Relaxed structures: LiTaO3

In LiTaO3, every O atom was replaced by S or Se. Each began in the structure of LiTaO3, and the atoms and the lattice relaxed within its symmetry.

LiTaS3 (R3c), unstable to distortion according to a learned potential, relaxed in PBEsol (VASP):
{"group": "R3c", "cell": {"a": 6.226, "c": 16.536}, "sites": [["Li", "6a", 0, 0, 0.4829], ["S", "18b", 0.0028, 0.3628, 0.0471], ["Ta", "6a", 0, 0, 0.2886]]}

LiTaS3 (R3c), unstable to distortion according to a learned potential, relaxed in HSE06 (VASP):
{"group": "R3c", "cell": {"a": 6.263, "c": 16.772}, "sites": [["Li", "6a", 0, 0, 0.4854], ["S", "18b", 0.0051, 0.3665, 0.0485], ["Ta", "6a", 0, 0, 0.282]]}

LiTaSe3 (R3c), relaxed in PBEsol (VASP):
{"group": "R3c", "cell": {"a": 6.526, "c": 17.366}, "sites": [["Li", "6a", 0, 0, 0.0211], ["Se", "18b", 0.0052, 0.3605, 0.957], ["Ta", "6a", 0, 0, 0.1952]]}

LiTaSe3 (R3c), relaxed in r2SCAN (VASP):
{"group": "R3c", "cell": {"a": 6.586, "c": 17.652}, "sites": [["Li", "6a", 0, 0, 0.4798], ["Se", "18b", 0.0265, 0.3352, 0.3755], ["Ta", "6a", 0, 0, 0.3066]]}
